Relaxed structures: Sc2IrInO8

One point defect at a time was put into Sc2IrInO8: Sc vacancy; Ir-on-Sc antisite; Li interstitial. The perfect cell has 24 atoms. Its lattice was held, and the atoms relaxed.

Sc2IrInO8 (Cmmm), relaxed in r2SCAN+rVV10:
{"group": "Cmmm", "cell": {"a": 6.611, "b": 6.728, "c": 6.456}, "sites": [["In", "2b", 0, 0.5, 0], ["Ir", "2c", 0, 0.5, 0.5], ["O", "4g", 0.191, 0, 0], ["O", "4h", 0.2194, 0, 0.5], ["O", "8n", 0, 0.3082, 0.2811], ["Sc", "4k", 0, 0, 0.2421]]}

A neutral Sc vacancy in Sc2IrInO8 (Cmmm), 24-atom cell, relaxed in r2SCAN:
23
Lattice="-6.6351 0 0 0 -6.752 0 3.3176 3.376 6.4659" pbc="T T T"
O -4.589 -3.376 0.012
O -2.046 -3.376 0.012
In -3.318 0 0.002
Sc -3.318 -3.376 1.603
O -3.318 -5.462 1.862
O 0 -4.632 1.865
O 0 -2.12 1.865
O -3.318 -1.29 1.862
O -4.751 -3.376 3.236
O -1.884 -3.376 3.236
Ir 0 -3.376 3.162
Ir -3.318 0 3.235
O -1.536 0 3.361
O 1.536 0 3.361
O 0 -2.086 4.545
O 0 2.086 4.545
O -3.318 -1.303 4.648
O -3.318 1.303 4.648
Sc 0 0 4.871
Sc -3.318 -3.376 4.961
O -1.955 -3.376 6.354
O 1.955 -3.376 6.354
In -3.318 0 6.419

A neutral Sc vacancy in Sc2IrInO8 (Cmmm), 24-atom cell, relaxed in PBEsol:
23
Lattice="-6.6079 0 0 0 -6.7425 0 3.3039 3.3712 6.4477" pbc="T T T"
O -4.564 -3.371 0.01
O -2.044 -3.371 0.01
In -3.304 0 0.007
Sc -3.304 -3.371 1.6
O -3.304 -5.449 1.867
O 0 -4.632 1.853
O 0 -2.11 1.853
O -3.304 -1.293 1.867
O -4.721 -3.371 3.224
O -1.887 -3.371 3.224
Ir 0 -3.371 3.153
Ir -3.304 0 3.235
O -1.513 0 3.35
O 1.513 0 3.35
O 0 -2.079 4.531
O 0 2.079 4.531
O -3.304 -1.304 4.636
O -3.304 1.304 4.636
Sc -3.304 -3.371 4.939
Sc 0 0 4.85
O -1.952 -3.371 6.333
O 1.952 -3.371 6.333
In -3.304 0 6.41

A neutral Sc vacancy in Sc2IrInO8 (Cmmm), 24-atom cell, relaxed in r2SCAN+rVV10:
23
Lattice="-6.6109 0 0 0 -6.7281 0 3.3055 3.364 6.4562" pbc="T T T"
O -4.573 -3.364 0.01
O -2.038 -3.364 0.01
Sc -3.305 -3.364 1.599
O -3.305 -5.44 1.854
O 0 -4.623 1.861
O 0 -2.106 1.861
O -3.305 -1.288 1.854
O -4.73 -3.364 3.235
O -1.881 -3.364 3.235
Ir 0 -3.364 3.156
Ir -3.305 0 3.224
O -1.523 0 3.343
O 1.523 0 3.343
O 0 -2.078 4.544
O 0 2.078 4.544
O -3.305 -1.3 4.638
O -3.305 1.3 4.638
Sc 0 0 4.859
Sc -3.305 -3.364 4.96
O -1.955 -3.364 6.367
O 1.955 -3.364 6.367
In -3.305 0 6.408
In 0 -3.364 6.454

A neutral Ir-on-Sc antisite in Sc2IrInO8 (Cmmm), 24-atom cell, relaxed in r2SCAN:
24
Lattice="-6.6351 0 0 0 -6.752 0 3.3176 3.376 6.4659" pbc="T T T"
In -3.318 0 0.013
O -5.428 0 0.169
O -1.207 0 0.169
Sc -3.318 -3.376 1.563
O 0 -4.757 1.745
O 0 -1.995 1.745
Ir 0 0 1.715
O -3.318 -5.444 1.789
O -3.318 -1.308 1.789
O -1.397 0 3.136
O 1.397 0 3.136
O -4.76 -3.376 3.246
O -1.875 -3.376 3.246
Ir 0 -3.376 3.235
Ir -3.318 0 3.186
O -3.318 -1.317 4.611
O -3.318 1.317 4.611
O 0 -2.096 4.682
O 0 2.096 4.682
Sc -3.318 -3.376 4.893
Sc 0 0 4.914
In -3.318 0 6.412
O -1.274 0 6.453
O 1.274 0 6.453

A neutral Ir-on-Sc antisite in Sc2IrInO8 (Cmmm), 24-atom cell, relaxed in PBEsol:
24
Lattice="-6.6079 0 0 0 -6.7425 0 3.3039 3.3712 6.4477" pbc="T T T"
In -3.304 0 0.008
O -5.411 0 0.171
O -1.197 0 0.171
Sc -3.304 -3.371 1.565
O 0 -4.751 1.748
O 0 -1.991 1.748
Ir 0 0 1.716
O -3.304 -5.431 1.791
O -3.304 -1.311 1.791
O -1.384 0 3.133
O 1.384 0 3.133
O -4.726 -3.371 3.237
O -1.882 -3.371 3.237
Ir 0 -3.371 3.222
Ir -3.304 0 3.176
O -3.304 -1.32 4.589
O -3.304 1.32 4.589
O 0 -2.089 4.66
O 0 2.089 4.66
Sc -3.304 -3.371 4.868
Sc 0 0 4.898
In -3.304 0 6.391
O -1.264 0 6.436
O 1.264 0 6.436

A neutral Ir-on-Sc antisite in Sc2IrInO8 (Cmmm), 24-atom cell, relaxed in r2SCAN+rVV10:
24
Lattice="-6.6109 0 0 0 -6.7281 0 3.3055 3.364 6.4562" pbc="T T T"
In -3.305 0 0.01
O -5.406 0 0.168
O -1.205 0 0.168
Sc -3.305 -3.364 1.563
O 0 -4.739 1.741
O 0 -1.989 1.741
Ir 0 0 1.713
O -3.305 -5.423 1.787
O -3.305 -1.305 1.787
O -1.389 0 3.134
O 1.389 0 3.134
O -4.737 -3.364 3.24
O -1.874 -3.364 3.24
Ir 0 -3.364 3.227
Ir -3.305 0 3.183
O -3.305 -1.314 4.605
O -3.305 1.314 4.605
O 0 -2.086 4.674
O 0 2.086 4.674
Sc -3.305 -3.364 4.886
Sc 0 0 4.904
In -3.305 0 6.403
O -1.27 0 6.444
O 1.27 0 6.444

A neutral Li interstitial in Sc2IrInO8 (Cmmm), 24-atom cell, relaxed in r2SCAN:
{"group": "C2", "cell": {"a": 9.466, "b": 12.932, "c": 6.635, "beta": 134.5}, "sites": [["In", "4c", 0.2271, 0.2526, 0.4731], ["Ir", "4c", 0.2453, 0.4999, 0.4892], ["Li", "2a", 0, 0.6765, 0], ["O", "4c", 0.0489, 0.3921, 0.3021], ["O", "4c", 0.0545, 0.6143, 0.3039], ["O", "4c", 0.0586, 0.1089, 0.3093], ["O", "4c", 0.0653, 0.888, 0.3219], ["O", "4c", 0.2346, 0.2537, 0.1737], ["O", "4c", 0.2351, 0.7443, 0.1767], ["O", "4c", 0.245, 0.5024, 0.2115], ["O", "4c", 0.2497, 0.999, 0.2245], ["Sc", "4c", 0.2411, 0.8705, 0.9975], ["Sc", "4c", 0.2412, 0.1269, 0.0149]]}

A neutral Li interstitial in Sc2IrInO8 (Cmmm), 24-atom cell, relaxed in PBEsol:
{"group": "C2", "cell": {"a": 9.441, "b": 12.895, "c": 6.608, "beta": 134.42}, "sites": [["In", "4c", 0.2252, 0.7527, 0.4716], ["Ir", "4c", 0.2451, 0, 0.4887], ["Li", "2a", 0, 0.1767, 0], ["O", "4c", 0.0477, 0.8931, 0.2997], ["O", "4c", 0.0544, 0.1137, 0.3044], ["O", "4c", 0.0581, 0.6081, 0.3093], ["O", "4c", 0.0654, 0.3885, 0.3233], ["O", "4c", 0.2337, 0.7535, 0.1723], ["O", "4c", 0.2358, 0.2445, 0.1764], ["O", "4c", 0.2448, 0.0028, 0.208], ["O", "4c", 0.2496, 0.4984, 0.2221], ["Sc", "4c", 0.2404, 0.3712, 0.9958], ["Sc", "4c", 0.2413, 0.626, 0.0153]]}

A neutral Li interstitial in Sc2IrInO8 (Cmmm), 24-atom cell, relaxed in r2SCAN+rVV10:
{"group": "C2", "cell": {"a": 9.432, "b": 12.912, "c": 6.611, "beta": 134.5}, "sites": [["In", "4c", 0.2251, 0.2525, 0.4717], ["Ir", "4c", 0.2453, 0.4999, 0.4887], ["Li", "2a", 0, 0.6764, 0], ["O", "4c", 0.048, 0.3923, 0.3017], ["O", "4c", 0.0549, 0.6147, 0.3055], ["O", "4c", 0.0578, 0.1086, 0.3095], ["O", "4c", 0.0657, 0.8876, 0.3238], ["O", "4c", 0.2328, 0.2539, 0.1723], ["O", "4c", 0.2353, 0.7443, 0.1766], ["O", "4c", 0.2441, 0.5027, 0.2093], ["O", "4c", 0.2487, 0.9987, 0.2232], ["Sc", "4c", 0.2405, 0.8707, 0.9968], ["Sc", "4c", 0.242, 0.1268, 0.0167]]}
